Mo2SnSi (R3m)

Mo2SnSi was modelled from Mo2GaC (R3m) by replacing Ga by Sn, then replacing C by Si.

VASP relaxed the cell in r2SCAN, with PBE PAW potentials (Si, Mo_sv, Sn_d), a 520 eV cutoff, Gaussian smearing of 0.1 eV. That geometry also served for RPA@r2SCAN (VASP). A copy was also relaxed with PBEsol (Quantum ESPRESSO).

Computing times, on virtual CPUs of a shared Intel Xeon server
Method | k-points | One run
r2SCAN (VASP) | 14×14×14 | not given
PBEsol (Quantum ESPRESSO) | 14×14×14 | 3.4 min on 8 CPUs
RPA@r2SCAN (VASP) | n/a | not given
One run is the wall time to compute the 4-atom cell from scratch, at fixed geometry with those k-points, plus any analysis of its bands, orbitals and charges, which differs between methods. The RPA's time for a cell covers about twenty starts of its program, on the primitive cell and several k-meshes, which count as one run.

The cell's proportions changed by 24% as it relaxed. A machine-learned potential finds that this structure, once disturbed, distorts and gains at least 181 meV per atom. The RPA's numerical error is about 5 meV per atom in a crystal with a clear gap and 15 in one without, or at times three times that, so it doesn't resolve smaller differences. The Fermi velocity is from interpolated bands, which at times puts it 10 to 20% too low. The density of states is a broadened average over interpolated bands, and can be 20% or more from the value at the Fermi level itself.

Formation energy (eV/atom): r2SCAN gives 0.277, PBEsol gives 0.145, RPA@r2SCAN gives 0.196
Volume per atom (Å³): r2SCAN gives 16.66, PBEsol gives 16.35
Density of states at E_F (states/eV per atom): r2SCAN gives 0.74, PBEsol gives 0.80
Mean Fermi velocity (10⁵ m/s): r2SCAN gives 3.6, PBEsol gives 3.4

It has no band gap in r2SCAN, and the states at the Fermi level are mainly Mo d.

At 0 K, the machine-learned potential PET-OMat-S finds it unstable, with imaginary vibration in a supercell of 64 atoms (down to 119i cm⁻¹). In r2SCAN it is unstable against its elements.

data_Mo2SnSi
_symmetry_space_group_name_H-M 'R3m'
_symmetry_Int_Tables_number 160
_cell_length_a 3.078
_cell_length_b 3.078
_cell_length_c 24.362
_cell_angle_alpha 90
_cell_angle_beta 90
_cell_angle_gamma 120
loop_
_atom_site_label
_atom_site_fract_x
_atom_site_fract_y
_atom_site_fract_z
Si1 0 0 0.6067
Sn1 0 0 0.4399
Mo1 0 0 0.016
Mo2 0 0 0.1977